Monoclinic LaLuSe3 from first principles

This crystal was modelled from LaLuO3 (C2/m; itself made from La2O3 by substitution) by replacing O by Se.

The geometry is from r2SCAN (VASP, 520 eV cutoff) under symmetry constraints. Single-point runs followed with the hybrid HSE06@PBE (GPAW). Values from PBEsol (VASP) and the machine-learned potential MACE-MPA-0 follow a separate relaxation.

Computing times, on virtual CPUs of a shared Intel Xeon server
Method | k-points | One run
r2SCAN (VASP) | 6×4×6 | not given
PBEsol (VASP) | 6×4×6 | not given
r2SCAN+D3(BJ) (VASP) | 6×4×6 | not given
HSE06@PBE (GPAW) | 3×2×3 | 7.4 min on 8 CPUs
MACE-MPA-0 | n/a | under 1 s on 1 CPU
One run is the wall time to compute the 10-atom cell from scratch, at fixed geometry with those k-points, plus any analysis of its bands, orbitals and charges, which differs between methods.

The cell's proportions changed by 28% as it relaxed.

data_LaLuSe3
_symmetry_space_group_name_H-M 'C2/m'
_symmetry_Int_Tables_number 12
_cell_length_a 18.83
_cell_length_b 4.305
_cell_length_c 7.63
_cell_angle_alpha 90
_cell_angle_beta 112.91
_cell_angle_gamma 90
loop_
_atom_site_label
_atom_site_fract_x
_atom_site_fract_y
_atom_site_fract_z
Se1 0.3326 0 0.0358
Se2 0 0 0
Se3 0.1833 0 0.5575
Se4 0 0.5 0.5
La1 0.6249 0 0.2843
Lu1 0.0919 0 0.7628

La has 7 Se at 2.85 to 3.35 Å; Lu has 6 Se at 2.71 to 2.99 Å.

Property | Method and value
Band gap (eV) | r2SCAN gives 1.26, HSE06@PBE gives 1.77, PBEsol gives 0.59
Formation energy (eV/atom) | r2SCAN gives −2.098, PBEsol gives −1.785, MACE-MPA-0 gives −1.830
Volume per atom (Å³) | r2SCAN gives 28.49, PBEsol gives 27.15, MACE-MPA-0 gives 29.71
Harmonic-mean electron mass (m_e) | PBEsol gives 0.362
Harmonic-mean hole mass (m_e) | r2SCAN gives 0.41, PBEsol gives 0.32

In r2SCAN the gap is indirect; the valence edge is mainly Se p; the conduction edge is mainly Lu d and La d.

At 0 K, MACE-MPA-0 finds almost no stiffness against one strain.